W4AlNi (R-3m)

This crystal was modelled from W4RuNi (R-3m; itself made from CoSi2 by substitution) by replacing Ru by Al.

The geometry is from PBEsol (VASP, 450 eV cutoff) under symmetry constraints.

Computing times, on virtual CPUs of a shared server
Method | k-points | One run
PBEsol (VASP) | 11×11×11 | 3.2 min on 4 CPUs
One run is the wall time to compute the 6-atom cell from scratch, at fixed geometry with those k-points, plus any analysis of its bands, orbitals and charges, which differs between methods.

A machine-learned potential finds that this structure, once disturbed, distorts and gains at least 604 meV per atom. The density of states is a broadened average over interpolated bands, and can be 20% or more from the value at the Fermi level itself. The properties listed below are for a state with no moment on Ni.

Property | PBEsol
Formation energy (eV/atom) | 0.822
Volume per atom (Å³) | 16.75
Density of states at E_F (states/eV per atom) | 0.51

It has no band gap in PBEsol, and the states at the Fermi level are mainly W d. The machine-learned potential SevenNet-l3i5 has no result, as it relaxes the crystal to another structure.

In PBEsol it is unstable against its elements.

data_W4AlNi
_symmetry_space_group_name_H-M 'R-3m'
_symmetry_Int_Tables_number 166
_cell_length_a 3.789
_cell_length_b 3.789
_cell_length_c 24.241
_cell_angle_alpha 90
_cell_angle_beta 90
_cell_angle_gamma 120
loop_
_atom_site_label
_atom_site_fract_x
_atom_site_fract_y
_atom_site_fract_z
Ni1 0 0 0.5
Al1 0 0 0
W1 0 0 0.1174
W2 0 0 0.3928